Relaxed structures: Ag

In pure Ag, a fraction x of the Ag atoms was replaced by Co. Every composition used one cell of 4 atoms, and the atoms and the lattice relaxed.

CoAg (P4/mmm), spin-polarized, relaxed in PBE (Quantum ESPRESSO):
{"group": "P4/mmm", "cell": {"a": 2.681, "c": 4.044}, "sites": [["Ag", "1d", 0.5, 0.5, 0.5], ["Co", "1a", 0, 0, 0]]}

Co3Ag (Pm-3m), spin-polarized, relaxed in PBEsol (VASP):
{"group": "Pm-3m", "cell": {"a": 3.632}, "sites": [["Ag", "1b", 0.5, 0.5, 0.5], ["Co", "3d", 0, 0, 0.5]]}
